Computed properties of TiNbSi4 (P-1)

This crystal was derived from HfSi2 (Cmcm) by replacing Hf by Nb, then replacing 50% of the Nb by Ti in an ordered pattern.

r2SCAN: meta-GGA DFT (our DFT code), gave the structure
HSE06: hybrid DFT (our DFT code), relaxed for itself
PBEsol: plane-wave DFT (our DFT code), relaxed for itself

Computing times, on virtual CPUs of a shared AMD EPYC server
Method | k-points | One run
r2SCAN (our DFT code) | 6×6×5 | 1.8 min on 1 CPU
PBEsol (our DFT code) | 6×6×5 | 62 s on 1 CPU
r2SCAN-L (VASP) | 6×6×5 | not given
LAK (VASP) | 6×6×5 | not given
HSE06 (our DFT code) | 6×6×5 | 2.6 min on 4 CPUs
One run is the wall time to compute the 12-atom cell from scratch, at fixed geometry with those k-points, plus any analysis of its bands, orbitals and charges, which differs between methods.

HSE06 tends to make a metal's bands too wide and its moments too large, so a GGA is often nearer to measurement. The density of states is a broadened average over interpolated bands, and can be 20% or more from the value at the Fermi level itself.

Formation energy (eV/atom): r2SCAN gives −0.471, HSE06 gives −0.521, PBEsol gives −0.583
Volume per atom (Å³): r2SCAN gives 14.58, HSE06 gives 14.40, PBEsol gives 14.32
Bulk modulus (GPa): HSE06 gives 157, PBEsol gives 154
Density of states within 0.4 eV of E_F (states/eV per atom): r2SCAN gives 0.39, HSE06 gives 0.33, PBEsol gives 0.42
Shear modulus (GPa): HSE06 gives 105, PBEsol gives 100

It has no band gap in r2SCAN, and the states at the Fermi level are mainly Ti d and Nb d. It has none in HSE06 either.

At 0 K, r2SCAN finds no imaginary vibration at the zone centre. Its r2SCAN energy of mixing from NbSi2 and TiSi2 in the Cmcm structure is +5 meV/atom.

The crystal is triclinic (P-1). Its primitive cell in extended XYZ format, in Å:
12
Lattice="-3.5388 -0.0024 -3.59 3.5376 -0.0006 -3.5887 -1.7707 -6.8884 -0.0032" pbc="T T T"
Si 1.781 -0.786 -2.689
Si -1.784 -0.801 -2.694
Si -0.015 -6.105 -4.493
Si -3.526 -6.091 -4.488
Si -0.019 -3.443 -6.27
Si 0.014 -3.44 -2.704
Si -1.754 -3.45 -4.501
Si 1.752 -3.451 -4.477
Ti -1.771 -5.443 -6.292
Ti -0.001 -1.45 -4.479
Nb -1.768 -5.423 -2.688
Nb -0.004 -1.467 -0.904